Relaxed structures: TiFe2

A uniaxial stress strained TiFe2 along [11-20]. Positive strain is tensile. The atoms and the rest of the lattice relaxed, so that the only stress is the imposed one.

TiFe2 (P63/mmc), +1% uniaxial strain along [11-20], spin-polarized, relaxed in PBEsol (VASP):
{"group": "Cmcm", "cell": {"a": 4.681, "b": 7.998, "c": 7.607}, "sites": [["Fe", "4a", 0, 0, 0], ["Fe", "4c", 0, 0.1714, 0.25], ["Fe", "8g", 0.2437, 0.4149, 0.25], ["Ti", "8f", 0, 0.333, 0.5648]]}

TiFe2 (P63/mmc), +2% uniaxial strain along [11-20], spin-polarized, relaxed in PBEsol (VASP):
{"group": "Cmcm", "cell": {"a": 4.727, "b": 7.971, "c": 7.586}, "sites": [["Fe", "4a", 0, 0, 0], ["Fe", "4c", 0, 0.1721, 0.25], ["Fe", "8g", 0.2436, 0.4153, 0.25], ["Ti", "8f", 0, 0.3327, 0.5646]]}

TiFe2 (P63/mmc), +3% uniaxial strain along [11-20], spin-polarized, relaxed in PBEsol (VASP):
{"group": "Cmcm", "cell": {"a": 4.774, "b": 7.945, "c": 7.567}, "sites": [["Fe", "4a", 0, 0, 0], ["Fe", "4c", 0, 0.1727, 0.25], ["Fe", "8g", 0.2435, 0.4157, 0.25], ["Ti", "8f", 0, 0.3323, 0.5644]]}

TiFe2 (P63/mmc), +3% uniaxial strain along [11-20], other dimensions held, spin-polarized, relaxed in PBEsol (VASP):
{"group": "Cmcm", "cell": {"a": 4.774, "b": 8.027, "c": 7.628}, "sites": [["Fe", "4a", 0, 0, 0], ["Fe", "4c", 0, 0.172, 0.25], ["Fe", "8g", 0.2437, 0.4155, 0.25], ["Ti", "8f", 0, 0.3325, 0.5645]]}
